TlAg2InCl6 (R-3)

This crystal was derived from TlCu2InCl6 (R-3) by replacing Cu by Ag.

Method
Structure relaxed by r2SCAN in our DFT code. Also run on that structure: the hybrid HSE06 (VASP). Relaxed separately: PBEsol (our DFT code).

Computing times, on virtual CPUs of a shared AMD EPYC server
Method | k-points | One run
r2SCAN (our DFT code) | 5×5×5 | 70 s on 1 CPU
PBEsol (our DFT code) | 5×5×5 | 34 s on 1 CPU
HSE06 (VASP) | 3×3×3 | not given
DD-RSH-CAM (VASP) | 3×3×3 | not given
One run is the wall time to compute the 10-atom cell from scratch, at fixed geometry with those k-points, plus any analysis of its bands, orbitals and charges, which differs between methods. One run of DD-RSH-CAM (VASP) leaves out the run for its permittivity.

An atom moved by 1.2 Å as the cell relaxed, so its bonds may not be those that it was built with. Spin-orbit coupling is left out of the properties listed below, though the crystal holds Tl.

Structure
The crystal is trigonal (R-3). Its primitive cell in POSCAR format:
TlAg2InCl6
1.0
3.3926 1.9587 7.363
-3.3926 1.9587 7.363
0 -3.9175 7.363
Cl Ag In Tl
6 2 1 1
Direct
0.2568 0.5692 0.8713
0.7432 0.4308 0.1287
0.5692 0.8713 0.2568
0.4308 0.1287 0.7432
0.8713 0.2568 0.5692
0.1287 0.7432 0.4308
0.8281 0.8281 0.8281
0.1719 0.1719 0.1719
0.5 0.5 0.5
0 0 0

In has 6 Cl at 2.54 Å.

Properties
Property | r2SCAN | HSE06 | PBEsol
Band gap (eV) | 2.82 | 3.77 | 2.18
Formation energy (eV/atom) | −1.063 | n/a | −0.854
Volume per atom (Å³) | 29.36 | n/a | 28.24
Mean static permittivity | 9.0 | n/a | 10.0
Bulk modulus (GPa) | n/a | n/a | 18
Harmonic-mean electron mass (m_e) | 0.576 | n/a | 0.544

In r2SCAN the gap is indirect; the valence edge is mainly Cl p and Ag d. The hybrid DD-RSH-CAM in the program VASP disagrees on the band gap, giving 5.50 eV. LDA in the program GPAW disagrees on the volume per atom, giving 25.98 Å³.

Stability
At 0 K, r2SCAN finds no imaginary vibration at the zone centre.